Crystal record: CsRbAu2Te2 (Pmm2)

CsRbAu2Te2 was built from RbAuTe (Pmma) by making a 1 + 1 superlattice of Rb and Cs (100) planes.

Structure relaxed by PBEsol in the program VASP. Also run on that structure: the hybrid HSE06 (VASP) and r2SCAN (VASP). Relaxed separately: the machine-learned potential PET-OMat-S.

Computing times, on virtual CPUs of a shared server
Method | k-points | One run
PBEsol (VASP) | 5×5×4 | 1.7 min on 1 CPU
r2SCAN (VASP) | 5×5×4 | 5.2 min on 1 CPU
HSE06 (VASP) | 3×3×2 | 5.9 min on 2 CPUs
PET-OMat-S | n/a | under 1 s on 1 CPU
One run is the wall time to compute the 6-atom cell from scratch, at fixed geometry with those k-points, plus any analysis of its bands, orbitals and charges, which differs between methods.

Spin-orbit coupling is left out of the properties listed below, though the crystal holds Te.

data_CsRbAu2Te2
_symmetry_space_group_name_H-M 'Pmm2'
_symmetry_Int_Tables_number 25
_cell_length_a 5.282
_cell_length_b 5.823
_cell_length_c 7.24
_cell_angle_alpha 90
_cell_angle_beta 90
_cell_angle_gamma 90
loop_
_atom_site_label
_atom_site_fract_x
_atom_site_fract_y
_atom_site_fract_z
Cs1 0.5 0 0.2892
Rb1 0.5 0.5 0.7169
Te1 0 0 0.6989
Te2 0 0.5 0.2996
Au1 0 0.2513 0.9977

Property | Method and value
Band gap (eV) | PBEsol gives 0.92, HSE06 gives 1.66, r2SCAN gives 1.26
Formation energy (eV/atom) | PBEsol gives −0.635, PET-OMat-S gives −0.723
Volume per atom (Å³) | PBEsol gives 37.12, PET-OMat-S gives 41.50
Bulk modulus (GPa) | PET-OMat-S gives 10
Harmonic-mean electron mass (m_e) | PBEsol gives 0.384, r2SCAN gives 0.438
Harmonic-mean hole mass (m_e) | r2SCAN gives 0.37

In PBEsol the gap is nearly direct; the valence edge is mainly Au d; the conduction edge is mainly Au p.

At 0 K, PET-OMat-S finds no imaginary vibration in a supercell of 48 atoms.